Relaxed structures: MgO

One point defect at a time was put into MgO: O vacancy; Mg vacancy; Cu interstitial. The perfect cell has 48 atoms. Its lattice was held, and the atoms relaxed.

A neutral O vacancy in MgO (P63mc), 48-atom cell, relaxed in r2SCAN:
{"group": "R3", "cell": {"a": 11.392, "c": 15.103}, "sites": [["Mg", "3a", 0, 0, 0.1672], ["Mg", "3a", 0, 0, 0.4983], ["Mg", "3a", 0, 0, 0.8314], ["Mg", "9b", 0, 0.6673, 0.9983], ["Mg", "9b", 0.0001, 0.1663, 0.9982], ["Mg", "9b", 0.0001, 0.5002, 0.165], ["Mg", "9b", 0.0002, 0.5003, 0.8317], ["Mg", "9b", 0.0005, 0.1671, 0.3323], ["Mg", "9b", 0.1668, 0.8331, 0.8314], ["Mg", "9b", 0.1669, 0.0006, 0.6648], ["O", "3a", 0, 0, 0.3666], ["O", "3a", 0, 0, 0.6999], ["O", "9b", 0.0001, 0.1668, 0.2007], ["O", "9b", 0.0001, 0.1671, 0.8665], ["O", "9b", 0.0002, 0.6668, 0.8667], ["O", "9b", 0.0003, 0.4996, 0.3664], ["O", "9b", 0.1661, 0.8326, 0.3668], ["O", "9b", 0.1664, 0.3335, 0.0335], ["O", "9b", 0.1668, 0.0002, 0.5331]]}

A neutral O vacancy in MgO (P63mc), 48-atom cell, relaxed in PBE:
{"group": "R3", "cell": {"a": 11.483, "c": 15.361}, "sites": [["Mg", "3a", 0, 0, 0.1669], ["Mg", "3a", 0, 0, 0.4978], ["Mg", "3a", 0, 0, 0.8312], ["Mg", "9b", 0.0001, 0.1665, 0.9977], ["Mg", "9b", 0.0001, 0.5002, 0.1646], ["Mg", "9b", 0.0003, 0.5003, 0.8311], ["Mg", "9b", 0.0006, 0.1671, 0.3318], ["Mg", "9b", 0.0007, 0.6667, 0.6644], ["Mg", "9b", 0.1667, 0.833, 0.8309], ["Mg", "9b", 0.1669, 0.0007, 0.6643], ["O", "3a", 0, 0, 0.367], ["O", "3a", 0, 0, 0.7005], ["O", "9b", 0.0001, 0.1667, 0.2011], ["O", "9b", 0.0001, 0.6667, 0.8672], ["O", "9b", 0.0002, 0.1671, 0.8671], ["O", "9b", 0.0003, 0.4996, 0.3669], ["O", "9b", 0.166, 0.8326, 0.3673], ["O", "9b", 0.1664, 0.3335, 0.0339], ["O", "9b", 0.1668, 0.0002, 0.5336]]}

A neutral Mg vacancy in MgO (P63mc), 48-atom cell, spin-polarized, relaxed in r2SCAN:
{"group": "R3", "cell": {"a": 11.392, "c": 15.103}, "sites": [["Mg", "3a", 0, 0, 0.4978], ["Mg", "3a", 0, 0, 0.8355], ["Mg", "9b", 0.0007, 0.1722, 0.0016], ["Mg", "9b", 0.0012, 0.4977, 0.1659], ["Mg", "9b", 0.0012, 0.1645, 0.329], ["Mg", "9b", 0.0018, 0.6677, 0.3312], ["Mg", "9b", 0.0036, 0.5055, 0.4977], ["Mg", "9b", 0.1663, 0.0014, 0.6658], ["Mg", "9b", 0.1664, 0.8275, 0.1629], ["O", "3a", 0, 0, 0.0178], ["O", "3a", 0, 0, 0.3674], ["O", "3a", 0, 0, 0.7036], ["O", "9b", 0.0002, 0.167, 0.8692], ["O", "9b", 0.0008, 0.4996, 0.0345], ["O", "9b", 0.0008, 0.6642, 0.2002], ["O", "9b", 0.001, 0.1864, 0.2], ["O", "9b", 0.0026, 0.502, 0.367], ["O", "9b", 0.1648, 0.0005, 0.5348], ["O", "9b", 0.167, 0.8299, 0.0324]]}

A neutral Mg vacancy in MgO (P63mc), 48-atom cell, spin-polarized, relaxed in PBE:
{"group": "R3", "cell": {"a": 11.483, "c": 15.361}, "sites": [["Mg", "3a", 0, 0, 0.4984], ["Mg", "3a", 0, 0, 0.8362], ["Mg", "9b", 0.0007, 0.1647, 0.3305], ["Mg", "9b", 0.0008, 0.6672, 0.3308], ["Mg", "9b", 0.0013, 0.1714, 0.9987], ["Mg", "9b", 0.0018, 0.4988, 0.1654], ["Mg", "9b", 0.0018, 0.5046, 0.4962], ["Mg", "9b", 0.1665, 0.8286, 0.1634], ["Mg", "9b", 0.1665, 0.0014, 0.6661], ["O", "3a", 0, 0, 0.011], ["O", "3a", 0, 0, 0.3688], ["O", "3a", 0, 0, 0.7043], ["O", "9b", 0.0004, 0.1869, 0.203], ["O", "9b", 0.0005, 0.6648, 0.2007], ["O", "9b", 0.0007, 0.169, 0.8673], ["O", "9b", 0.0009, 0.5005, 0.0351], ["O", "9b", 0.001, 0.5009, 0.3665], ["O", "9b", 0.1649, 0.0005, 0.5356], ["O", "9b", 0.1667, 0.8309, 0.0339]]}

A neutral Cu interstitial in MgO (P63mc), 48-atom cell, relaxed in r2SCAN:
49
Lattice="3.2885 -5.6959 -5.0343 -6.5771 0 -5.0343 3.2885 5.6959 -5.0343" pbc="T T T"
Mg 1.594 0.895 -12.596
Mg -0.012 -1.84 -12.382
O -1.671 -0.793 -12.291
Mg -1.688 1.201 -12.133
O 1.639 0.881 -10.619
O 0.068 -1.911 -10.396
O -1.677 1.05 -10.209
Mg -1.741 4.707 -10.172
Mg -1.652 -0.953 -10.081
Mg 1.744 -0.989 -9.985
Mg 0.077 1.869 -10.001
Mg -3.336 -3.879 -9.947
Mg -3.354 1.994 -9.883
Cu 4.722 -0.208 -9.033
O 3.38 1.777 -8.236
O -1.773 4.733 -8.196
O 0.078 1.843 -8.051
O -0.038 -3.835 -8.038
O -1.633 -0.964 -8.01
O 1.703 -0.985 -7.981
O -3.349 -3.796 -7.944
O -3.324 1.98 -7.915
Mg -0.152 3.751 -7.806
Mg 0.013 -1.908 -7.574
Mg -1.638 0.957 -7.603
Mg -3.277 -1.873 -7.535
Mg 1.728 0.934 -7.542
Mg 3.308 -1.947 -7.388
Mg 1.702 4.478 -6.037
O 3.419 3.612 -5.933
O -0.081 3.746 -5.832
O 1.676 -4.88 -5.699
O 1.698 0.983 -5.565
O -3.298 -1.915 -5.49
O 0.024 -1.924 -5.486
O -4.979 0.938 -5.532
O -1.642 0.936 -5.531
O 3.251 -2.007 -5.409
Mg 0.015 -3.88 -5.194
Mg -1.644 -0.955 -5.094
Mg 1.69 -0.909 -5.067
Mg 0.019 1.928 -5.119
Mg -3.312 1.87 -5.028
O 1.705 -0.881 -3.087
O 0.02 1.939 -3.116
O -1.638 -1.001 -3.031
Mg 0.13 -1.992 -2.893
Mg -1.618 0.991 -2.692
Mg 1.614 0.979 -2.478

A neutral Cu interstitial in MgO (P63mc), 48-atom cell, relaxed in PBE:
49
Lattice="3.3149 -5.7415 -5.1205 -6.6297 0 -5.1205 3.3149 5.7415 -5.1205" pbc="T T T"
Mg 1.616 0.912 -12.796
Mg -0.001 -1.876 -12.612
O -1.683 -0.835 -12.591
Mg -1.683 1.19 -12.376
O 1.652 0.898 -10.8
O 0.062 -1.93 -10.617
O -1.683 1.035 -10.447
Mg -1.744 4.758 -10.322
Mg -1.661 -0.971 -10.247
Mg 1.742 -0.993 -10.162
Mg 0.066 1.884 -10.168
Mg -3.347 -3.893 -10.123
Mg -3.367 1.985 -10.076
Cu 4.799 -0.192 -9.219
O 3.391 1.817 -8.345
O -1.777 4.779 -8.328
O -0.036 -3.855 -8.191
O -1.645 -0.973 -8.172
O 0.058 1.852 -8.198
O -3.362 -3.817 -8.101
O 1.702 -0.989 -8.145
O -3.339 1.982 -8.091
Mg -0.164 3.769 -7.909
Mg 0.008 -1.92 -7.68
Mg 1.727 0.941 -7.663
Mg -1.655 0.95 -7.702
Mg -3.293 -1.885 -7.645
Mg -4.995 0.99 -7.64
Mg 3.311 -1.96 -7.525
Mg 1.701 4.513 -6.147
O 3.434 3.666 -5.985
O -0.082 3.766 -5.909
O 1.68 -4.91 -5.783
O 1.702 0.982 -5.666
O -3.321 -1.928 -5.589
O 0.02 -1.933 -5.593
O -1.66 0.934 -5.629
O -5.011 0.952 -5.641
O 3.279 -2.009 -5.532
Mg 0.004 -3.895 -5.235
Mg 0.014 1.929 -5.186
Mg -1.657 -0.968 -5.142
Mg 1.699 -0.923 -5.134
Mg -3.335 1.888 -5.101
O 0.019 1.952 -3.168
O -1.653 -1.008 -3.061
O 1.726 -0.891 -3.137
Mg 0.144 -1.997 -2.877
Mg -1.637 1.01 -2.714
